Crystal record: Mn2Tl5Ge5 (Cmcm)

The starting structure is that of V2Al5Ge5 (Cmcm), with V replaced by Mn, and Al replaced by Tl.

Method
VASP relaxed the atoms and the lattice in PBE, with PBE PAW potentials (Mn_pv, Ge_d, Tl_d), a 520 eV cutoff, Gaussian smearing of 0.1 eV and 5×5×2 k-points along the computed cell's own vectors. The spins are collinear and spin–orbit coupling is left out, so no moment has an orbital part. An atom's moment is the part within a sphere round it, so the atoms' moments needn't add up to the cell's. In a test, such moments on V to Ni lay typically 0.2 to 0.4 μB from measured ordered moments. In a test, a search of spin orders like the one below ended with antiparallel spins for three in four known antiferromagnets, and with parallel ones for seven in eight ferromagnets.

Computing times, on virtual CPUs of a shared server
Method | k-points | Work | Runs | Total CPU time
PBE (VASP) | 5×5×2 | 1 cell of 24 atoms, relaxed | 10 | 17 h
A total includes any relaxation, mostly from another method's geometry, and further runs for band edges, spin states, other properties or references, whose cells and meshes can differ.

A machine-learned potential finds that the relaxed structure, once disturbed, distorts and gains about 10 meV per atom or more. The atoms moved far, or the cell changed much in shape, as it relaxed. So its bonds may not be those of the starting structure. The PBE formation energy is against the pure elements, each relaxed by the same method, and has no fitted corrections. In a test on known compounds, such values lay typically 0.05 eV per atom from measured enthalpies, and over 0.18 in one case of ten.

Structure
The crystal is orthorhombic (Cmcm). Its 24-atom cell in JSON:
{"lattice_angstrom": [[2.7068, -8.8017, 0.0], [2.7068, 8.8017, 0.0], [0.0, 0.0, 12.4315]], "species": ["Mn", "Mn", "Mn", "Mn", "Ge", "Ge", "Ge", "Ge", "Ge", "Ge", "Ge", "Ge", "Ge", "Ge", "Tl", "Tl", "Tl", "Tl", "Tl", "Tl", "Tl", "Tl", "Tl", "Tl"], "fractional": [[0.757, 0.7521, 0.75], [0.243, 0.2479, 0.25], [0.7521, 0.757, 0.25], [0.2479, 0.243, 0.75], [0.6174, 0.3826, 0.75], [0.3826, 0.6174, 0.25], [0.0424, 0.9576, 0.5917], [0.9576, 0.0424, 0.0917], [0.9576, 0.0424, 0.4083], [0.0424, 0.9576, 0.9083], [0.4734, 0.5266, 0.5934], [0.5266, 0.4734, 0.0934], [0.5266, 0.4734, 0.4066], [0.4734, 0.5266, 0.9066], [0.2059, 0.7941, 0.75], [0.7941, 0.2059, 0.25], [0.6838, 0.3162, 0.5306], [0.3162, 0.6838, 0.0306], [0.3162, 0.6838, 0.4694], [0.6838, 0.3162, 0.9694], [0.8655, 0.1345, 0.6202], [0.1345, 0.8655, 0.1202], [0.1345, 0.8655, 0.3798], [0.8655, 0.1345, 0.8798]]}

Spin moments in μB, in the same order of atoms:
PBE: 2.19 −2.19 −2.19 2.19 −0.07 0.07 −0.05 0.05 0.05 −0.05 −0.04 0.04 0.04 −0.04 −0.02 0.02 0.01 −0.01 −0.01 0.01 0.00 0.00 0.00 0.00

Results
Property | Method and value
Net spin moment of the 24-atom cell | PBE gives 0.00 μB
Formation energy | PBE gives 0.142 eV/atom
Volume | PBE gives 24.68 Å³ per atom

In PBE the state given has antiparallel spins that cancel, and no gap or one of under 0.1 eV. Its spins started with sizes of 4 μB on Mn. The crystal was first relaxed from a start with parallel spins, and two other patterns of signs were then tried at that geometry. The lower lay 48 meV per atom of Mn below the first state, so it was relaxed in its turn and is the one given. The first had parallel spins, with a net moment of 7.89 μB for this cell. An order that wasn't tried may lie lower. The relaxation kept the symmetry of the atoms and their starting spins. Any distortions of under 0.02 Å were then averaged out.

As the formation energy is positive, the crystal is unstable against its elements in this method.